Relaxed structures: TiCo2

In TiCo2, every Co atom was replaced by Ni or Ru. Each began in the structure of TiCo2, and the atoms and the lattice relaxed within its symmetry.

TiCo2 (Fd-3m), relaxed in MS1 (VASP):
{"group": "Fd-3m", "origin": 2, "cell": {"a": 6.567}, "sites": [["Co", "16d", 0, 0, 0.5], ["Ti", "8a", 0.125, 0.125, 0.125]]}

TiCo2 (Fd-3m), relaxed in HISS+SOC (our DFT code):
{"group": "Fd-3m", "origin": 2, "cell": {"a": 6.539}, "sites": [["Co", "16d", 0, 0, 0.5], ["Ti", "8a", 0.125, 0.125, 0.125]]}

TiNi2 (Fd-3m), relaxed in MS1 (VASP):
{"group": "Fd-3m", "origin": 2, "cell": {"a": 6.629}, "sites": [["Ni", "16d", 0, 0, 0.5], ["Ti", "8a", 0.125, 0.125, 0.125]]}

TiNi2 (Fd-3m), relaxed in HISS+SOC (our DFT code):
{"group": "Fd-3m", "origin": 2, "cell": {"a": 6.612}, "sites": [["Ni", "16d", 0, 0, 0.5], ["Ti", "8a", 0.125, 0.125, 0.125]]}

TiNi2 (Fd-3m), relaxed in WC (SIESTA):
{"group": "Fd-3m", "origin": 2, "cell": {"a": 6.626}, "sites": [["Ni", "16d", 0, 0, 0.5], ["Ti", "8a", 0.125, 0.125, 0.125]]}

TiRu2 (Fd-3m), unstable to distortion according to a learned potential, relaxed in PBEsol (our DFT code):
{"group": "Fd-3m", "origin": 2, "cell": {"a": 7.094}, "sites": [["Ru", "16d", 0, 0, 0.5], ["Ti", "8a", 0.125, 0.125, 0.125]]}

TiRu2 (Fd-3m), unstable to distortion according to a learned potential, relaxed in AM05 (Quantum ESPRESSO):
{"group": "Fd-3m", "origin": 2, "cell": {"a": 7.084}, "sites": [["Ru", "16d", 0, 0, 0.5], ["Ti", "8a", 0.125, 0.125, 0.125]]}

TiRu2 (Fd-3m), unstable to distortion according to a learned potential, relaxed in MS1 (VASP):
{"group": "Fd-3m", "origin": 2, "cell": {"a": 7.127}, "sites": [["Ru", "16d", 0, 0, 0.5], ["Ti", "8a", 0.125, 0.125, 0.125]]}

TiRu2 (Fd-3m), unstable to distortion according to a learned potential, relaxed in HSE06 (our DFT code):
{"group": "Fd-3m", "origin": 2, "cell": {"a": 7.087}, "sites": [["Ru", "16d", 0, 0, 0.5], ["Ti", "8a", 0.125, 0.125, 0.125]]}

TiRu2 (Fd-3m), unstable to distortion according to a learned potential, relaxed in HISS+SOC (our DFT code):
{"group": "Fd-3m", "origin": 2, "cell": {"a": 7.071}, "sites": [["Ru", "16d", 0, 0, 0.5], ["Ti", "8a", 0.125, 0.125, 0.125]]}

TiRu2 (Fd-3m), unstable to distortion according to a learned potential, relaxed in WC (SIESTA):
{"group": "Fd-3m", "origin": 2, "cell": {"a": 7.123}, "sites": [["Ru", "16d", 0, 0, 0.5], ["Ti", "8a", 0.125, 0.125, 0.125]]}

TiRu2 (Fd-3m), held on the lattice of TiCo2, relaxed in r2SCAN (our DFT code):
{"group": "Fd-3m", "origin": 2, "cell": {"a": 6.578}, "sites": [["Ru", "16d", 0, 0, 0.5], ["Ti", "8a", 0.125, 0.125, 0.125]]}

TiRu2 (Fd-3m), held on the lattice of TiCo2, relaxed in PBEsol (our DFT code):
{"group": "Fd-3m", "origin": 2, "cell": {"a": 6.553}, "sites": [["Ru", "16d", 0, 0, 0.5], ["Ti", "8a", 0.125, 0.125, 0.125]]}

TiRu2 (Fd-3m), held on the lattice of TiCo2, relaxed in MS1 (VASP):
{"group": "Fd-3m", "origin": 2, "cell": {"a": 6.567}, "sites": [["Ru", "16d", 0, 0, 0.5], ["Ti", "8a", 0.125, 0.125, 0.125]]}

TiRu2 (Fd-3m), held on the lattice of TiCo2, relaxed in HSE06 (our DFT code):
{"group": "Fd-3m", "origin": 2, "cell": {"a": 6.544}, "sites": [["Ru", "16d", 0, 0, 0.5], ["Ti", "8a", 0.125, 0.125, 0.125]]}

TiRu2 (Fd-3m), held on the lattice of TiCo2, relaxed in HISS+SOC (our DFT code):
{"group": "Fd-3m", "origin": 2, "cell": {"a": 6.539}, "sites": [["Ru", "16d", 0, 0, 0.5], ["Ti", "8a", 0.125, 0.125, 0.125]]}

TiRu2 (Fd-3m), held on the lattice of TiCo2, relaxed in WC (SIESTA):
{"group": "Fd-3m", "origin": 2, "cell": {"a": 6.569}, "sites": [["Ru", "16d", 0, 0, 0.5], ["Ti", "8a", 0.125, 0.125, 0.125]]}
